Monoclinic NaMn4AgO8 from first principles

The starting structure is that of NaNi2O4 (Pc), with Ni replaced by Mn, and the Na on one of its sites replaced by Ag.

Method
VASP relaxed the atoms and the lattice in PBE+U, with PBE PAW potentials (O, Na_pv, Mn_pv, Ag), a 520 eV cutoff, Gaussian smearing of 0.05 eV, U = 3.9 eV on Mn d and 5×5×2 k-points along the computed cell's own vectors. r2SCAN was run once at that geometry, with no U, from the same starting spins. The spins are collinear and spin–orbit coupling is left out, so no moment has an orbital part. An atom's moment is the part within a sphere round it, so the atoms' moments needn't add up to the cell's. In a test, such moments on V to Ni lay typically 0.2 to 0.4 μB from measured ordered moments. In a test, a search of spin orders like the one below ended with antiparallel spins for three in four known antiferromagnets, and with parallel ones for seven in eight ferromagnets.

Computing times, on virtual CPUs of a shared Intel Xeon server
Method | k-points | Work | Runs | Total CPU time
PBE+U (VASP) | 5×5×2 | 1 cell of 28 atoms, relaxed | 4 | 4.9 h
r2SCAN (VASP) | 5×5×2 | 1 cell of 28 atoms, fixed geometry | 1 | 3.8 h
A total includes any relaxation, mostly from another method's geometry, and further runs for band edges, spin states, other properties or references, whose cells and meshes can differ.

The atoms moved far, or the cell changed much in shape, as it relaxed. So its bonds may not be those of the starting structure. The PBE+U formation energy is against the pure elements, each relaxed by the same method but with no U on Mn. It includes the fitted corrections of Wang et al. (2021) that the Materials Project uses: −0.687 eV for each O and −1.668 eV for each Mn. In a test on known compounds, such values lay typically 0.05 eV per atom from measured enthalpies, and over 0.18 in one case of ten. It doesn't show whether the crystal is stable against other compounds.

Structure
The crystal is monoclinic, Pc (No. 7), with a = 6.109 Å, b = 5.086 Å, c = 11.694 Å, β = 94.5°. These and the sites are of the conventional cell, and the computed one has 28 atoms.

Element | Site | Position | Spin moment in PBE+U (μB) | Spin moment in r2SCAN (μB)
O | 2a | 0.4898, 0.3850, 0.0792 | −0.10 | −0.03
O | 2a | 0.9565, 0.2851, 0.4172 | −0.12 | −0.04
O | 2a | 0.9599, 0.3666, 0.0965 | −0.03 | 0.05
O | 2a | 0.5018, 0.2738, 0.4103 | −0.03 | 0.06
O | 2a | 0.2407, 0.1119, 0.5782 | −0.10 | −0.03
O | 2a | 0.7237, 0.2130, 0.9178 | −0.12 | −0.04
O | 2a | 0.7699, 0.1382, 0.5952 | −0.06 | 0.04
O | 2a | 0.1798, 0.2278, 0.9118 | −0.05 | 0.02
Na | 2a | 0.6906, 0.1606, 0.2488 | 0.00 | 0.00
Mn | 2a | 0.2267, 0.4459, 0.4953 | 3.90 | 3.76
Mn | 2a | 0.7280, 0.5482, 0.0027 | 3.24 | 3.01
Mn | 2a | 0.4799, 0.0509, 0.9938 | 3.89 | 3.74
Mn | 2a | 0.9739, 0.0476, 0.0047 | 3.32 | 3.07
Ag | 2a | 0.0685, 0.6300, 0.2427 | −0.03 | 0.00

Results
Net spin moment of the 28-atom cell: PBE+U gives 28.00 μB, r2SCAN gives 28.00 μB
Formation energy: PBE+U gives −1.775 eV/atom
Volume: PBE+U gives 12.94 Å³ per atom

In PBE+U the state given has parallel spins, and a gap at the computed k-points. Its spins started with sizes of 5 μB on Mn. The crystal was first relaxed from a start with parallel spins, and two other patterns of signs were then tried at that geometry. The first state is the one given. The nearest other had antiparallel spins that cancel, and lay 19 meV per atom of Mn above it. An order that wasn't tried may lie lower. The relaxation kept the symmetry of the atoms and their starting spins. Any distortions of under 0.02 Å were then averaged out.